Crystal record: AuGaSeTe (R3m)

AuGaSeTe was built from InGaSeTe (R3m; itself made from InSe by substitution) by replacing In by Au.

Method
The geometry is from PBE+D3(BJ) (VASP, 450 eV cutoff) under symmetry constraints.

Computing times, on virtual CPUs of a shared server
Method | k-points | One run
PBE+D3(BJ) (VASP) | 10×10×10 | 3.9 min on 2 CPUs
One run is the wall time to compute the 4-atom cell from scratch, at fixed geometry with those k-points, plus any analysis of its bands, orbitals and charges, which differs between methods.

A machine-learned potential finds that this structure, once disturbed, distorts and gains at least 91 meV per atom. The density of states is a broadened average over interpolated bands, and can be 20% or more from the value at the Fermi level itself. The Fermi velocity is from interpolated bands, which at times puts it 10 to 20% too low.

Structure
The crystal is trigonal (R3m). Its primitive cell in extended XYZ format, in Å:
4
Lattice="1.8656 1.0771 8.1611 -1.8656 1.0771 8.1611 0 -2.1542 8.1611" pbc="T T T"
Ga 0 0 21.772
Se 0 0 4.195
Au 0 0 24.226
Te 0 0 9.603

Properties
Property | PBE+D3(BJ)
Formation energy (eV/atom) | −0.087
Volume per atom (Å³) | 24.60
Density of states at E_F (states/eV per atom) | 0.65
Mean Fermi velocity (10⁵ m/s) | 6.1

It has no band gap in PBE+D3(BJ), and the states at the Fermi level are mainly Te p and Au d.